Crystal record: Mn6InSb (P-6m2)

The starting structure is that of Mn3Sn (P6_3/mmc), with Sn replaced by equal parts of In and Sb in one ordered arrangement.

Method
The geometry is from PBE (Quantum ESPRESSO, 50 Ry cutoff) under symmetry constraints. Single-point runs followed with MS2 (VASP) and LDA (GPAW).

Computing times, on virtual CPUs of a shared server
Method | k-points | One run
PBE (Quantum ESPRESSO) | 8×8×9 | 4.9 min on 8 CPUs
LDA (GPAW) | 8×8×9 | not given
MS2 (VASP) | 8×8×9 | not given
One run is the wall time to compute the 8-atom cell from scratch, at fixed geometry with those k-points, plus any analysis of its bands, orbitals and charges, which differs between methods.

The density of states is a broadened average over interpolated bands, and can be 20% or more from the value at the Fermi level itself. The formation energy's elemental references include antiferromagnetic fcc Mn. The spins were started parallel.

Structure
The crystal is hexagonal (P-6m2). Its primitive cell in fractional coordinates:
a, b, c = 5.447, 5.447, 4.309 Å; α, β, γ = 90°, 90°, 120°
Mn 0.8488 0.6975 0.5
Mn 0.3025 0.1512 0.5
Mn 0.8488 0.1512 0.5
Mn 0.1508 0.3016 0
Mn 0.6984 0.8492 0
Mn 0.1508 0.8492 0
In 0.6667 0.3333 0
Sb 0.3333 0.6667 0.5

Properties
Formation energy (eV/atom): PBE gives 0.187
Spin moment per atom (μB): PBE gives 1.35, MS2 gives 1.26, LDA gives 1.18
Volume per atom (Å³): PBE gives 13.84
Density of states at E_F (states/eV per atom): PBE gives 0.90, MS2 gives 0.67, LDA gives 1.27

It has no band gap in PBE, and the states at the Fermi level are mainly Mn d.

Stability
In PBE an antiparallel order lies 50 meV per Mn atom lower.